Relaxed structures: Zr2CoGe

Biaxial strain was applied to Zr2CoGe in the (010) plane. Positive strain is tensile. Indices refer to the conventional cell of the ordered crystal (P21/m). The atoms and the rest of the lattice relaxed, so that the only stress is the imposed one.

Zr2CoGe (P21/m), relaxed in PBEsol (VASP):
{"group": "P2_1/m", "cell": {"a": 5.396, "b": 3.74, "c": 7.338, "beta": 110.92}, "sites": [["Co", "2e", 0.3469, 0.25, 0.7076], ["Ge", "2e", 0.3361, 0.25, 0.2077], ["Zr", "2e", 0.2085, 0.75, 0.4437], ["Zr", "2e", 0.2189, 0.75, 0.9075]]}

Zr2CoGe (P21/m), relaxed in vdW-DF3-opt2 (Quantum ESPRESSO):
{"group": "P2_1/m", "cell": {"a": 5.407, "b": 3.747, "c": 7.403, "beta": 111.03}, "sites": [["Co", "2e", 0.3434, 0.25, 0.7075], ["Ge", "2e", 0.3347, 0.25, 0.2075], ["Zr", "2e", 0.2079, 0.75, 0.4436], ["Zr", "2e", 0.2196, 0.75, 0.9078]]}

Zr2CoGe (P21/m), -1% biaxial strain in the (010) plane, relaxed in r2SCAN (VASP):
{"group": "P2_1/m", "cell": {"a": 5.369, "b": 3.793, "c": 7.41, "beta": 111.08}, "sites": [["Co", "2e", 0.3441, 0.25, 0.7104], ["Ge", "2e", 0.337, 0.25, 0.2092], ["Zr", "2e", 0.207, 0.75, 0.4432], ["Zr", "2e", 0.2216, 0.75, 0.9094]]}

Zr2CoGe (P21/m), -1% biaxial strain in the (010) plane, relaxed in PBEsol (VASP):
{"group": "P2_1/m", "cell": {"a": 5.342, "b": 3.783, "c": 7.264, "beta": 110.92}, "sites": [["Co", "2e", 0.3477, 0.25, 0.7076], ["Ge", "2e", 0.336, 0.25, 0.2082], ["Zr", "2e", 0.2067, 0.75, 0.442], ["Zr", "2e", 0.2194, 0.75, 0.9088]]}

Zr2CoGe (P21/m), -0.5% biaxial strain in the (010) plane, relaxed in r2SCAN (VASP):
{"group": "P2_1/m", "cell": {"a": 5.396, "b": 3.771, "c": 7.448, "beta": 111.08}, "sites": [["Co", "2e", 0.3437, 0.25, 0.7102], ["Ge", "2e", 0.3371, 0.25, 0.209], ["Zr", "2e", 0.2079, 0.75, 0.4441], ["Zr", "2e", 0.2214, 0.75, 0.9088]]}

Zr2CoGe (P21/m), -0.5% biaxial strain in the (010) plane, relaxed in PBEsol (VASP):
{"group": "P2_1/m", "cell": {"a": 5.369, "b": 3.761, "c": 7.301, "beta": 110.92}, "sites": [["Co", "2e", 0.3472, 0.25, 0.7076], ["Ge", "2e", 0.336, 0.25, 0.2079], ["Zr", "2e", 0.2076, 0.75, 0.4428], ["Zr", "2e", 0.2191, 0.75, 0.9081]]}

Zr2CoGe (P21/m), +0.5% biaxial strain in the (010) plane, relaxed in r2SCAN (VASP):
{"group": "P2_1/m", "cell": {"a": 5.45, "b": 3.73, "c": 7.523, "beta": 111.08}, "sites": [["Co", "2e", 0.3432, 0.25, 0.71], ["Ge", "2e", 0.3374, 0.25, 0.2086], ["Zr", "2e", 0.2094, 0.75, 0.4456], ["Zr", "2e", 0.2212, 0.75, 0.9076]]}

Zr2CoGe (P21/m), +0.5% biaxial strain in the (010) plane, relaxed in PBEsol (VASP):
{"group": "P2_1/m", "cell": {"a": 5.423, "b": 3.719, "c": 7.374, "beta": 110.92}, "sites": [["Co", "2e", 0.3466, 0.25, 0.7076], ["Ge", "2e", 0.336, 0.25, 0.2075], ["Zr", "2e", 0.2093, 0.75, 0.4445], ["Zr", "2e", 0.2188, 0.75, 0.9069]]}

Zr2CoGe (P21/m), +1% biaxial strain in the (010) plane, relaxed in r2SCAN (VASP):
{"group": "P2_1/m", "cell": {"a": 5.477, "b": 3.709, "c": 7.56, "beta": 111.08}, "sites": [["Co", "2e", 0.3432, 0.25, 0.7099], ["Ge", "2e", 0.3374, 0.25, 0.2085], ["Zr", "2e", 0.2102, 0.75, 0.4464], ["Zr", "2e", 0.2211, 0.75, 0.9071]]}

Zr2CoGe (P21/m), +1% biaxial strain in the (010) plane, relaxed in PBEsol (VASP):
{"group": "P2_1/m", "cell": {"a": 5.45, "b": 3.698, "c": 7.411, "beta": 110.92}, "sites": [["Co", "2e", 0.3463, 0.25, 0.7076], ["Ge", "2e", 0.3361, 0.25, 0.2073], ["Zr", "2e", 0.2101, 0.75, 0.4453], ["Zr", "2e", 0.2186, 0.75, 0.9064]]}

Zr2CoGe (P21/m), +1% biaxial strain in the (010) plane, relaxed in vdW-DF3-opt2 (Quantum ESPRESSO):
{"group": "P2_1/m", "cell": {"a": 5.46, "b": 3.706, "c": 7.476, "beta": 111.03}, "sites": [["Co", "2e", 0.3427, 0.25, 0.7072], ["Ge", "2e", 0.335, 0.25, 0.2071], ["Zr", "2e", 0.2093, 0.75, 0.445], ["Zr", "2e", 0.2192, 0.75, 0.9067]]}

Zr2CoGe (P21/m), +1% biaxial strain in the (010) plane, other dimensions held, relaxed in r2SCAN (VASP):
{"group": "P2_1/m", "cell": {"a": 5.477, "b": 3.751, "c": 7.56, "beta": 111.08}, "sites": [["Co", "2e", 0.3435, 0.25, 0.7106], ["Ge", "2e", 0.3374, 0.25, 0.2088], ["Zr", "2e", 0.2099, 0.75, 0.4464], ["Zr", "2e", 0.2221, 0.75, 0.9072]]}

Zr2CoGe (P21/m), +1% biaxial strain in the (010) plane, other dimensions held, relaxed in PBEsol (VASP):
{"group": "P2_1/m", "cell": {"a": 5.45, "b": 3.74, "c": 7.411, "beta": 110.92}, "sites": [["Co", "2e", 0.3469, 0.25, 0.708], ["Ge", "2e", 0.3362, 0.25, 0.2076], ["Zr", "2e", 0.2099, 0.75, 0.4452], ["Zr", "2e", 0.2195, 0.75, 0.9066]]}
